BiPbF7 (P-1)

This crystal was built from SbPbF7 (P-1) by replacing Sb by Bi.

The geometry is from r2SCAN+rVV10 (our DFT code, 500 eV cutoff) under symmetry constraints. Single-point runs followed with the hybrid HSE06 (our DFT code). Values from rVV10 (our DFT code) follow a separate relaxation.

Computing times, on virtual CPUs of a shared AMD EPYC server
Method | k-points | One run
r2SCAN+rVV10 (our DFT code) | 5×3×3 | 78 s on 1 CPU
r2SCAN+rVV10 (VASP) | 5×3×3 | not given
rVV10 (our DFT code) | 5×3×3 | 54 s on 1 CPU
GLLB-SC (GPAW) | 5×3×3 | not given
HSE06 (our DFT code) | 4×2×2 | 1.7 min on 1 CPU
HISS (our DFT code) | 4×2×2 | 1.8 min on 1 CPU
One run is the wall time to compute the 18-atom cell from scratch, at fixed geometry with those k-points, plus any analysis of its bands, orbitals and charges, which differs between methods. Semilocal runs correct the energies, forces and stresses of HSE06 (our DFT code) and HISS (our DFT code) for a coarse k-mesh, and a single run's time leaves them out.

An atom moved by 0.9 Å as the cell relaxed, so its bonds may not be those that it was built with. The cell's proportions changed by 26% as it relaxed. Spin-orbit coupling is left out of the properties listed below, though the crystal holds Bi and Pb. The HSE06 k-mesh is coarse, which can put its gap about 0.05 eV off.

Triclinic, P-1 (No. 2), with a = 4.753 Å, b = 7.267 Å, c = 8.543 Å, α = 68.1°, β = 88.0°, γ = 89.2°
F 2i (0.937, 0.090, 0.170), 2i (0.100, 0.189, 0.460), 2i (0.090, 0.499, 0.145), 2i (0.260, 0.577, 0.416), 2i (0.603, 0.341, 0.287), 2i (0.576, 0.729, 0.002), 2i (0.568, 0.044, 0.673)
Bi 2i (0.258, 0.226, 0.228)
Pb 2i (0.242, 0.334, 0.679)

At 0 K, rVV10 finds no imaginary vibration at the zone centre.

Band gap (eV): r2SCAN+rVV10 gives 1.86, HSE06 gives 2.68, rVV10 gives 1.06
Formation energy (eV/atom): r2SCAN+rVV10 gives −2.263, rVV10 gives −2.144
Volume per atom (Å³): r2SCAN+rVV10 gives 15.20, rVV10 gives 15.89
Bulk modulus (GPa): rVV10 gives 26

In r2SCAN+rVV10 the gap is indirect; the valence edge is mainly F p and Pb s; the conduction edge is mainly F p and Bi s. TASK in the program GPAW has no result, as it didn't converge within the allowed steps.